Relaxed structures: InTe

Films of InTe with (101) faces were cut to different thicknesses. Each has the bulk's composition, and bare surfaces. The in-plane lattice was held at the bulk's, and all atoms relaxed.

The (101) surface of InTe (I4/mcm), 5.4 Å film, relaxed in PBEsol (GPAW):
8
Lattice="6.8363 -0.0031 0 -1.8055 6.5936 0 0 0 16.3618" pbc="T T F"
Te 3.959 3.476 6.421
Te 0.97 1.025 6.77
In 1.191 5.187 7.255
In 5.682 2.178 8.195
In 4.756 5.5 8.167
In 2.41 2.495 9.107
Te 4.438 0.063 9.592
Te -0.357 4.205 9.941

The (101) surface of InTe (I4/mcm), 8.1 Å film, relaxed in PBEsol (GPAW):
12
Lattice="6.8363 -0.0031 0 -1.8055 6.5936 0 0 0 19.0536" pbc="T T F"
Te 4.199 3.972 6.411
In 0.442 4.562 6.877
Te 1.121 1.046 7.193
In 5.242 1.664 7.199
Te 4.187 0.006 9.183
In 2.729 3.188 9.527
In -1.67 6.383 9.527
Te -0.724 3.755 9.871
Te 1.087 1.072 11.861
In 0.597 5.21 11.854
In 4.658 1.344 12.176
Te 3.098 4.812 12.642

The (101) surface of InTe (I4/mcm), 10.8 Å film, relaxed in PBEsol (GPAW):
16
Lattice="6.8363 -0.0031 0 -1.8055 6.5936 0 0 0 21.7455" pbc="T T F"
Te 4.182 3.934 6.366
In 0.373 4.603 6.948
Te 1.134 1.076 7.171
In 5.236 1.628 7.198
Te 4.159 0.105 9.257
In 2.674 3.326 9.255
In -1.679 6.442 9.523
Te -0.79 3.8 9.922
Te 1.162 1.131 11.824
In 0.245 5.083 12.222
In 4.534 1.603 12.49
Te 3.049 4.823 12.488
In 1.972 3.301 14.548
Te -0.762 3.856 14.575
In -0.001 0.329 14.798
Te 3.026 0.994 15.38
